Computed properties of Mn2GaAl (Pmmm)

The starting structure is that of TiAl (P4/mmm), with Ti replaced by Mn and half of the Al replaced by Ga in one ordered arrangement.

PBE: plane-wave DFT, gave the structure
PET-OMat-S: machine-learned potential, relaxed for itself
r2SCAN: meta-GGA DFT, at the PBE geometry

Computing times, on virtual CPUs of a shared Intel Xeon (Granite Rapids) server
Method | k-points | One run
PBE | 13×10×6 | 83 s on 2 CPUs
r2SCAN | 13×10×6 | 1.8 min on 2 CPUs
PET-OMat-S | n/a | under 1 s on 1 CPU
One run is the wall time to compute the 4-atom cell from scratch, at fixed geometry with those k-points, plus any analysis of its bands, orbitals and charges, which differs between methods.

The density of states is a broadened average over interpolated bands, and can be 20% or more from the value at the Fermi level itself. The formation energy's elemental references include antiferromagnetic fcc Mn. Bulk Mn2GaAl was computed with parallel spins. At its relaxed geometry under PBE, the lower of two antiparallel starts ends about 40 meV per magnetic atom higher, and no other order was tried.

The crystal is orthorhombic (Pmmm). Its primitive cell in JSON:
{"lattice_angstrom": [[2.7277, 0.0, 0.0], [0.0, 3.5891, 0.0], [0.0, 0.0, 5.438]], "species": ["Al", "Mn", "Mn", "Ga"], "fractional": [[0.0, 0.0, 0.5], [0.5, 0.5, 0.2507], [0.5, 0.5, 0.7493], [0.0, 0.0, 0.0]]}

At 0 K, PBE finds no imaginary vibration at the zone centre.

Formation energy (eV/atom): PBE gives −0.209, PET-OMat-S gives −0.228
Spin moment per atom (μB): PBE gives 1.21, r2SCAN gives 1.34
Volume per atom (Å³): PBE gives 13.31, PET-OMat-S gives 13.28
Bulk modulus (GPa): PBE gives 131, PET-OMat-S gives 125
Density of states at E_F (states/eV per atom): PBE gives 0.51, r2SCAN gives 0.48
Shear modulus (GPa): PBE gives 76, PET-OMat-S gives 79
Highest phonon at Γ (cm⁻¹): PBE gives 318, PET-OMat-S gives 319

It has no band gap in PBE, and the states at the Fermi level are mainly Mn d.